Relaxed structures: C6H8Cl2N2Ni

In C6H8Cl2N2Ni, every Cl atom was replaced by Br or I. Each began in the structure of C6H8Cl2N2Ni, and the atoms and the lattice relaxed within its symmetry.

C6H8Br2N2Ni (P2/c), relaxed in rVV10:
{"group": "P2/c", "cell": {"a": 7.061, "b": 10.45, "c": 6.926, "beta": 117.37}, "sites": [["Br", "4g", 0.2327, 0.3474, 0.6719], ["C", "4g", 0.2806, 0.1221, 0.1915], ["C", "4g", 0.3909, 0.0069, 0.2205], ["C", "4g", 0.3922, 0.2368, 0.2221], ["H", "4g", 0.1109, 0.1235, 0.1468], ["H", "4g", 0.1607, 0.3738, 0.0574], ["H", "4g", 0.2484, 0.3723, 0.3248], ["H", "4g", 0.3085, 0.0841, 0.6995], ["N", "4g", 0.2964, 0.3628, 0.2045], ["Ni", "2f", 0.5, 0.4972, 0.25]]}

C6H8I2N2Ni (P2/c), relaxed in rVV10:
{"group": "P2/c", "cell": {"a": 7.527, "b": 10.78, "c": 7.286, "beta": 118.14}, "sites": [["C", "4g", 0.298, 0.1364, 0.5921], ["C", "4g", 0.3997, 0.0247, 0.6714], ["C", "4g", 0.4004, 0.2477, 0.6725], ["H", "4g", 0.1418, 0.1377, 0.4696], ["H", "4g", 0.1797, 0.3788, 0.6142], ["H", "4g", 0.2653, 0.3786, 0.4429], ["H", "4g", 0.3236, 0.0634, 0.1107], ["I", "4g", 0.2292, 0.3367, 0.0618], ["N", "4g", 0.3098, 0.3696, 0.6004], ["Ni", "2f", 0.5, 0.4987, 0.25]]}

C6H8Br2N2Ni (P2/c), held on the lattice of C6H8Cl2N2Ni, relaxed in r2SCAN+rVV10:
{"group": "P2/c", "cell": {"a": 6.807, "b": 10.189, "c": 6.636, "beta": 117.79}, "sites": [["Br", "4g", 0.2323, 0.3543, 0.6858], ["C", "4g", 0.2735, 0.1099, 0.1913], ["C", "4g", 0.3875, 0.0073, 0.7198], ["C", "4g", 0.3892, 0.2264, 0.2234], ["H", "4g", 0.0984, 0.1112, 0.1467], ["H", "4g", 0.151, 0.3675, 0.061], ["H", "4g", 0.251, 0.364, 0.3398], ["H", "4g", 0.3028, 0.1001, 0.6989], ["N", "4g", 0.2942, 0.3545, 0.211], ["Ni", "2f", 0.5, 0.4889, 0.25]]}

C6H8Br2N2Ni (P2/c), held on the lattice of C6H8Cl2N2Ni, relaxed in rVV10:
{"group": "P2/c", "cell": {"a": 6.73, "b": 10.207, "c": 6.698, "beta": 116.5}, "sites": [["Br", "4g", 0.229, 0.3502, 0.6861], ["C", "4g", 0.2713, 0.1087, 0.1928], ["C", "4g", 0.3864, 0.0089, 0.7205], ["C", "4g", 0.388, 0.2257, 0.224], ["H", "4g", 0.0945, 0.1098, 0.1488], ["H", "4g", 0.1464, 0.3668, 0.0659], ["H", "4g", 0.2467, 0.3636, 0.3424], ["H", "4g", 0.3008, 0.102, 0.6998], ["N", "4g", 0.2906, 0.3543, 0.2127], ["Ni", "2f", 0.5, 0.4908, 0.25]]}
